Relaxed structures: TaNb5N6

In TaNb5N6 at 3 GPa, every N atom was replaced by C or P. Each began in the structure of TaNb5N6, and the atoms and the lattice relaxed at 3 GPa within its symmetry.

TaNb5N6 (R32), at 3 GPa, relaxed in r2SCAN (VASP):
{"group": "R32", "cell": {"a": 5.095, "c": 17.229}, "sites": [["N", "18f", 0.0001, 0.6695, 0.5831], ["Nb", "3a", 0, 0, 0], ["Nb", "6c", 0, 0, 0.1666], ["Nb", "6c", 0, 0, 0.333], ["Ta", "3b", 0, 0, 0.5]]}

TaNb5N6 (R32), at 3 GPa, relaxed in BLYP (SIESTA):
{"group": "R32", "cell": {"a": 5.174, "c": 17.469}, "sites": [["N", "18f", 0.0001, 0.6701, 0.583], ["Nb", "3a", 0, 0, 0], ["Nb", "6c", 0, 0, 0.1666], ["Nb", "6c", 0, 0, 0.3329], ["Ta", "3b", 0, 0, 0.5]]}

TaNb5C6 (R32), at 3 GPa, relaxed in PBE (VASP):
{"group": "R32", "cell": {"a": 5.27, "c": 17.213}, "sites": [["C", "18f", 0.0002, 0.6678, 0.5832], ["Nb", "3a", 0, 0, 0], ["Nb", "6c", 0, 0, 0.1665], ["Nb", "6c", 0, 0, 0.3332], ["Ta", "3b", 0, 0, 0.5]]}

TaNb5C6 (R32), at 3 GPa, relaxed in BLYP (SIESTA):
{"group": "R32", "cell": {"a": 5.349, "c": 17.382}, "sites": [["C", "18f", 0.0004, 0.669, 0.5831], ["Nb", "3a", 0, 0, 0], ["Nb", "6c", 0, 0, 0.1665], ["Nb", "6c", 0, 0, 0.3333], ["Ta", "3b", 0, 0, 0.5]]}

TaNb5P6 (R32), at 3 GPa, relaxed in PBE (VASP):
{"group": "R32", "cell": {"a": 5.722, "c": 19.987}, "sites": [["Nb", "3a", 0, 0, 0], ["Nb", "6c", 0, 0, 0.1666], ["Nb", "6c", 0, 0, 0.3333], ["P", "18f", 0, 0.6667, 0.4166], ["Ta", "3b", 0, 0, 0.5]]}

TaNb5P6 (R32), at 3 GPa, relaxed in r2SCAN (VASP):
{"group": "R32", "cell": {"a": 5.731, "c": 19.888}, "sites": [["Nb", "3a", 0, 0, 0], ["Nb", "6c", 0, 0, 0.1666], ["Nb", "6c", 0, 0, 0.3333], ["P", "18f", 0, 0.6671, 0.5833], ["Ta", "3b", 0, 0, 0.5]]}

TaNb5P6 (R32), at 3 GPa, relaxed in BLYP (SIESTA):
{"group": "R32", "cell": {"a": 5.859, "c": 20.105}, "sites": [["Nb", "3a", 0, 0, 0], ["Nb", "6c", 0, 0, 0.1667], ["Nb", "6c", 0, 0, 0.3332], ["P", "18f", 0.0001, 0.6678, 0.5832], ["Ta", "3b", 0, 0, 0.5]]}
